Relaxed structures: WMoPd4

In WMoPd4, every Mo atom was replaced by Ti, V or Ta. Each began in the structure of WMoPd4, and the atoms and the lattice relaxed within its symmetry.

WMoPd4 (P4/mmm), relaxed in SOGGA (VASP):
{"group": "P4/mmm", "cell": {"a": 2.726, "c": 11.745}, "sites": [["Mo", "1d", 0.5, 0.5, 0.5], ["Pd", "2g", 0, 0, 0.3374], ["Pd", "2h", 0.5, 0.5, 0.1634], ["W", "1a", 0, 0, 0]]}

WTiPd4 (P4/mmm), relaxed in SOGGA (VASP):
{"group": "P4/mmm", "cell": {"a": 2.761, "c": 11.491}, "sites": [["Pd", "2g", 0, 0, 0.3403], ["Pd", "2h", 0.5, 0.5, 0.1644], ["Ti", "1d", 0.5, 0.5, 0.5], ["W", "1a", 0, 0, 0]]}

WTiPd4 (P4/mmm), relaxed in r2SCAN (our DFT code):
{"group": "P4/mmm", "cell": {"a": 2.793, "c": 11.596}, "sites": [["Pd", "2g", 0, 0, 0.3417], ["Pd", "2h", 0.5, 0.5, 0.1634], ["Ti", "1d", 0.5, 0.5, 0.5], ["W", "1a", 0, 0, 0]]}

WVPd4 (P4/mmm), relaxed in SOGGA (VASP):
{"group": "P4/mmm", "cell": {"a": 2.716, "c": 11.557}, "sites": [["Pd", "2g", 0, 0, 0.3447], ["Pd", "2h", 0.5, 0.5, 0.167], ["V", "1d", 0.5, 0.5, 0.5], ["W", "1a", 0, 0, 0]]}

WVPd4 (P4/mmm), relaxed in r2SCAN (our DFT code):
{"group": "P4/mmm", "cell": {"a": 2.741, "c": 11.687}, "sites": [["Pd", "2g", 0, 0, 0.3457], ["Pd", "2h", 0.5, 0.5, 0.1659], ["V", "1d", 0.5, 0.5, 0.5], ["W", "1a", 0, 0, 0]]}

WTaPd4 (P4/mmm), relaxed in SOGGA (VASP):
{"group": "P4/mmm", "cell": {"a": 2.767, "c": 11.699}, "sites": [["Pd", "2g", 0, 0, 0.3336], ["Pd", "2h", 0.5, 0.5, 0.1613], ["Ta", "1d", 0.5, 0.5, 0.5], ["W", "1a", 0, 0, 0]]}
